Relaxed structures: HfZr3N4

Films of HfZr3N4 with (11-20) faces were cut to different thicknesses. Each has the bulk's composition, and bare surfaces. The in-plane lattice was held at the bulk's, and all atoms relaxed.

The (11-20) surface of HfZr3N4 (P-6m2), 4.7 Å film, relaxed in PBEsol (Quantum ESPRESSO):
24
Lattice="10.8498 0 0 0 5.4622 0 0 0 16.1539" pbc="T T F"
N 2.715 0.909 6.611
N 5.431 0.913 6.625
N 8.131 0.913 6.625
N 10.847 0.909 6.611
Hf 6.781 2.449 6.617
Zr 1.356 2.458 6.584
Zr 4.077 4.829 6.572
Zr 9.485 4.829 6.572
Zr 4.063 1.881 8.077
Zr 9.499 1.881 8.077
N 2.721 3.646 8.077
N 5.442 3.641 8.077
N 8.12 3.641 8.077
N 10.841 3.646 8.077
Zr 1.356 5.398 8.077
Hf 6.781 5.398 8.077
N 2.715 0.909 9.543
N 5.431 0.913 9.529
N 8.131 0.913 9.529
N 10.847 0.909 9.543
Hf 6.781 2.449 9.537
Zr 1.356 2.458 9.57
Zr 4.077 4.829 9.582
Zr 9.485 4.829 9.582

The (11-20) surface of HfZr3N4 (P-6m2), 6.3 Å film, relaxed in PBEsol (Quantum ESPRESSO):
32
Lattice="10.8498 0 0 0 5.4622 0 0 0 17.7308" pbc="T T F"
Zr 4.073 4.822 6.543
Zr 9.49 4.822 6.543
Zr 1.356 2.471 6.58
Hf 6.781 2.481 6.632
N 2.722 0.909 6.669
N 5.432 0.913 6.687
N 8.13 0.913 6.687
N 10.84 0.909 6.669
N 2.719 3.64 7.941
N 10.843 3.64 7.941
N 5.439 3.64 7.954
N 8.123 3.64 7.954
Zr 4.071 1.863 8.105
Zr 9.492 1.863 8.105
Zr 1.356 5.41 8.088
Hf 6.781 5.404 8.073
Zr 1.356 2.679 9.643
Zr 4.071 4.594 9.626
Zr 9.492 4.594 9.626
Hf 6.781 2.673 9.657
N 2.719 0.909 9.789
N 5.439 0.909 9.777
N 8.123 0.909 9.777
N 10.843 0.909 9.789
N 5.432 3.644 11.044
N 8.13 3.644 11.044
N 2.722 3.64 11.062
N 10.84 3.64 11.062
Hf 6.781 5.212 11.099
Zr 4.073 2.091 11.187
Zr 9.49 2.091 11.187
Zr 1.356 5.202 11.151

The (11-20) surface of HfZr3N4 (P-6m2), 7.9 Å film, relaxed in PBEsol (Quantum ESPRESSO):
40
Lattice="10.8498 0 0 0 5.4622 0 0 0 19.3077" pbc="T T F"
Zr 4.083 4.817 6.542
Zr 9.479 4.817 6.542
N 2.722 0.905 6.641
N 10.84 0.905 6.641
Zr 1.356 2.477 6.58
Hf 6.781 2.488 6.634
N 5.43 0.918 6.67
N 8.132 0.918 6.67
N 2.722 3.643 7.982
N 5.441 3.639 8.008
N 8.121 3.639 8.008
N 10.84 3.643 7.982
Zr 4.064 1.848 8.085
Zr 9.498 1.848 8.085
Zr 1.356 5.427 8.072
Hf 6.781 5.431 8.081
N 0 0.905 9.654
N 2.713 0.905 9.654
N 5.445 0.906 9.654
N 8.118 0.906 9.654
Zr 1.356 2.706 9.654
Hf 6.781 2.698 9.654
Zr 4.078 4.567 9.654
Zr 9.485 4.567 9.654
Zr 4.064 1.848 11.222
Zr 9.498 1.848 11.222
Zr 1.356 5.427 11.236
Hf 6.781 5.431 11.227
N 2.722 3.643 11.326
N 5.441 3.639 11.3
N 8.121 3.639 11.3
N 10.84 3.643 11.326
N 5.43 0.918 12.638
N 8.132 0.918 12.638
N 2.722 0.905 12.667
N 10.84 0.905 12.667
Zr 1.356 2.477 12.727
Hf 6.781 2.488 12.674
Zr 4.083 4.817 12.766
Zr 9.479 4.817 12.766
